Relaxed structures: In4GaN5

One point defect at a time was put into In4GaN5: N vacancy (next to 4 In); In interstitial; H interstitial. The perfect cell has 30 atoms. Its lattice was held, and the atoms relaxed.

In4GaN5 (Imm2), relaxed in r2SCAN+D3(BJ)-ATM:
{"group": "Imm2", "cell": {"a": 3.445, "b": 17.326, "c": 4.886}, "sites": [["Ga", "2a", 0, 0, 0.0052], ["In", "4d", 0, 0.1969, 0.9995], ["In", "4d", 0, 0.4046, 0.0014], ["N", "2b", 0, 0.5, 0.2906], ["N", "4d", 0, 0.0916, 0.237], ["N", "4d", 0, 0.3005, 0.2392]]}

A neutral N vacancy (next to 4 In) in In4GaN5 (Imm2), 30-atom cell, relaxed in r2SCAN:
29
Lattice="-3.4533 0 -4.8969 -6.9067 0 4.8969 1.7267 8.6812 2.4484" pbc="T T T"
In -5.171 1.661 -2.463
In -1.736 1.662 -2.456
N -6.902 1.587 -1.17
N -3.456 1.599 -1.155
N -3.43 5.218 -1.175
Ga -3.443 0.002 -0.032
In -6.904 3.413 -0.005
In -3.461 3.426 0.015
In -3.463 7.018 0.006
N -8.635 3.497 1.279
N -5.195 3.484 1.297
N -1.704 3.479 1.254
N -5.195 7.068 1.31
N -1.709 7.085 1.267
In -5.178 1.651 2.435
In -1.722 5.267 2.449
Ga -5.174 8.68 2.418
Ga 1.708 8.677 2.424
In -8.56 5.269 2.515
In -5.259 5.259 2.512
N -6.912 8.677 3.467
N -3.446 8.675 3.463
N -0.004 8.675 3.48
N -6.907 1.592 3.733
N -3.476 5.214 3.713
In -6.895 3.446 4.87
In -6.904 6.994 4.85
In -3.452 7.024 4.884
N -5.188 7.069 6.181

A neutral N vacancy (next to 4 In) in In4GaN5 (Imm2), 30-atom cell, relaxed in PBEsol:
29
Lattice="-3.4463 0 -4.8881 -6.8926 0 4.8881 1.7232 8.6623 2.4441" pbc="T T T"
In -5.16 1.659 -2.46
In -1.733 1.659 -2.452
N -6.887 1.585 -1.169
N -3.45 1.598 -1.154
N -3.423 5.206 -1.175
Ga -3.435 0.001 -0.03
In -6.89 3.405 -0.005
In -3.454 3.42 0.015
In -3.457 7 0.007
N -8.617 3.488 1.276
N -5.185 3.476 1.295
N -1.701 3.472 1.25
N -5.185 7.05 1.308
N -1.705 7.067 1.262
In -5.167 1.648 2.432
In -1.72 5.254 2.443
Ga -5.163 8.661 2.416
Ga 1.704 8.66 2.422
In -5.251 5.246 2.51
In -8.54 5.256 2.51
N -6.897 8.655 3.462
N -3.438 8.656 3.459
N -0.005 8.655 3.476
N -6.893 1.595 3.727
N -3.469 5.202 3.706
In -6.89 6.971 4.84
In -6.881 3.449 4.858
In -3.445 7.007 4.876
N -5.177 7.052 6.169

A neutral N vacancy (next to 4 In) in In4GaN5 (Imm2), 30-atom cell, relaxed in r2SCAN+D3(BJ)-ATM:
29
Lattice="-3.4449 0 -4.8856 -6.8899 0 4.8856 1.7225 8.6629 2.4428" pbc="T T T"
In -5.158 1.658 -2.459
In -1.732 1.659 -2.451
N -6.884 1.582 -1.168
N -3.448 1.596 -1.152
N -3.42 5.207 -1.172
Ga -3.434 0.001 -0.032
In -6.888 3.405 -0.005
In -3.453 3.419 0.015
In -3.456 7.003 0.007
N -8.614 3.491 1.277
N -5.183 3.478 1.296
N -1.699 3.472 1.25
N -5.184 7.051 1.308
N -1.703 7.07 1.263
In -5.166 1.647 2.43
In -1.718 5.256 2.443
Ga -5.162 8.662 2.413
Ga 1.704 8.659 2.418
In -5.252 5.247 2.511
In -8.533 5.258 2.513
N -6.895 8.657 3.458
N -3.437 8.656 3.455
N -0.005 8.656 3.471
N -6.891 1.59 3.725
N -3.468 5.202 3.704
In -6.887 6.974 4.836
In -6.878 3.445 4.854
In -3.444 7.009 4.873
N -5.176 7.053 6.167

A neutral In interstitial in In4GaN5 (Imm2), 30-atom cell, relaxed in r2SCAN:
31
Lattice="-3.4533 0 -4.8969 -6.9067 0 4.8969 1.7267 8.6812 2.4484" pbc="T T T"
In -1.997 1.58 -2.792
In -5.294 1.747 -2.454
In -1.883 5.075 -2.393
N -3.535 1.619 -1.225
N -7.009 1.675 -1.136
N -3.562 5.235 -1.136
Ga -3.542 0.087 -0.064
In -0.126 3.553 -0.117
Ga -6.68 0.155 -0.033
In -3.506 3.385 -0.041
In -6.963 3.487 0.028
In -3.553 7.047 -0.016
In -0.256 0.489 0.087
In 0.056 6.952 0.426
N -5.109 0.139 1.014
N -2.081 0.03 1.145
N -8.767 3.54 1.11
N -5.212 3.441 1.219
N -1.798 3.525 1.227
N -5.355 7.134 1.333
N -1.854 7.132 1.309
In -5.098 5.151 2.383
In -1.787 5.274 2.433
In -5.289 1.712 2.475
Ga -6.925 7.172 2.607
N -7.197 1.946 3.382
N -6.937 5.45 3.63
N -3.481 5.247 3.712
N -6.196 8.363 3.851
In -3.57 7.111 4.678
N -4.995 7.086 6.386

A neutral In interstitial in In4GaN5 (Imm2), 30-atom cell, relaxed in PBEsol:
31
Lattice="-3.4463 0 -4.8881 -6.8926 0 4.8881 1.7232 8.6623 2.4441" pbc="T T T"
In -1.981 1.581 -2.77
In -5.279 1.748 -2.452
In -1.886 5.062 -2.397
N -3.523 1.616 -1.227
N -6.987 1.68 -1.139
N -3.557 5.223 -1.134
Ga -3.532 0.087 -0.061
In -0.126 3.552 -0.116
Ga -6.665 0.16 -0.036
In -3.499 3.38 -0.041
In -6.948 3.481 0.031
In -3.545 7.029 -0.015
In -0.252 0.473 0.082
In 0.042 6.931 0.419
N -5.098 0.142 1.02
N -2.068 0.032 1.149
N -8.751 3.512 1.111
N -5.201 3.431 1.219
N -1.793 3.517 1.221
N -5.344 7.123 1.328
N -1.859 7.117 1.312
In -5.088 5.143 2.378
In -1.783 5.261 2.427
In -5.271 1.709 2.477
Ga -6.919 7.161 2.598
N -7.172 1.94 3.389
N -6.926 5.436 3.618
N -3.472 5.231 3.705
N -6.196 8.363 3.846
In -3.565 7.091 4.667
N -4.994 7.06 6.361

A neutral In interstitial in In4GaN5 (Imm2), 30-atom cell, relaxed in r2SCAN+D3(BJ)-ATM:
31
Lattice="-3.4449 0 -4.8856 -6.8899 0 4.8856 1.7225 8.6629 2.4428" pbc="T T T"
In -1.992 1.572 -2.794
In -5.282 1.743 -2.449
In -1.877 5.063 -2.384
N -3.525 1.614 -1.227
N -6.994 1.673 -1.134
N -3.555 5.223 -1.132
Ga -3.531 0.088 -0.067
In -0.125 3.545 -0.117
Ga -6.662 0.156 -0.035
In -3.496 3.374 -0.044
In -6.947 3.482 0.027
In -3.548 7.032 -0.016
In -0.252 0.486 0.083
In 0.054 6.933 0.432
N -5.093 0.143 1.01
N -2.074 0.03 1.14
N -8.746 3.534 1.108
N -5.199 3.432 1.215
N -1.794 3.517 1.224
N -5.345 7.121 1.326
N -1.854 7.116 1.306
In -5.085 5.141 2.374
In -1.785 5.263 2.428
In -5.278 1.709 2.471
Ga -6.905 7.158 2.608
N -7.184 1.944 3.372
N -6.919 5.438 3.625
N -3.475 5.24 3.705
N -6.166 8.339 3.852
In -3.57 7.102 4.667
N -4.983 7.07 6.379

A neutral H interstitial in In4GaN5 (Imm2), 30-atom cell, relaxed in r2SCAN:
31
Lattice="-3.4533 0 -4.8969 -6.9067 0 4.8969 1.7267 8.6812 2.4484" pbc="T T T"
In -5.18 1.725 -2.447
N -6.893 1.596 -1.164
N -3.438 1.576 -1.197
N -3.418 5.218 -1.226
Ga -9.794 0 -0.271
Ga -6.815 0 -0.051
Ga -3.604 0 -0.075
In -6.878 3.422 -0.006
In -3.414 3.425 -0.047
In -3.454 6.956 0.002
N -5.202 0 1.03
N -8.47 0 1.066
N -2.078 0 1.175
N -5.133 3.49 1.23
N -1.692 3.463 1.222
N -8.57 3.459 1.307
N -5.166 7.085 1.285
N -1.712 7.105 1.251
In -5.108 1.706 2.374
In -5.151 5.259 2.443
In -1.687 5.256 2.401
In -8.579 1.662 2.47
In -8.557 5.257 2.475
H 0.367 8.68 2.9
N -6.82 1.592 3.739
N -3.406 5.191 3.678
N -6.843 5.223 3.755
In -3.382 6.975 4.823
In -6.83 3.425 4.923
In -6.853 7.019 4.918
N -5.094 7.09 6.188

A neutral H interstitial in In4GaN5 (Imm2), 30-atom cell, relaxed in r2SCAN+D3(BJ)-ATM:
31
Lattice="-3.4449 0 -4.8856 -6.8899 0 4.8856 1.7225 8.6629 2.4428" pbc="T T T"
In -5.167 1.721 -2.444
N -6.876 1.591 -1.161
N -3.43 1.573 -1.194
N -3.411 5.206 -1.224
Ga -9.772 0 -0.265
Ga -6.798 0 -0.05
Ga -3.596 0 -0.074
In -6.861 3.414 -0.007
In -3.406 3.417 -0.049
In -3.444 6.942 -0.001
H -1.357 0 0.44
N -5.19 0 1.03
N -8.448 0 1.066
N -2.069 0 1.168
N -5.12 3.482 1.227
N -1.688 3.457 1.219
N -1.708 7.09 1.248
N -8.548 3.451 1.305
N -5.153 7.072 1.281
In -5.097 1.703 2.37
In -5.139 5.249 2.436
In -1.684 5.246 2.394
In -8.558 1.658 2.466
In -8.535 5.245 2.469
N -6.805 1.588 3.733
N -6.826 5.212 3.748
N -3.398 5.18 3.67
In -3.374 6.96 4.813
In -6.813 3.417 4.912
In -6.836 7.004 4.909
N -5.082 7.075 6.176
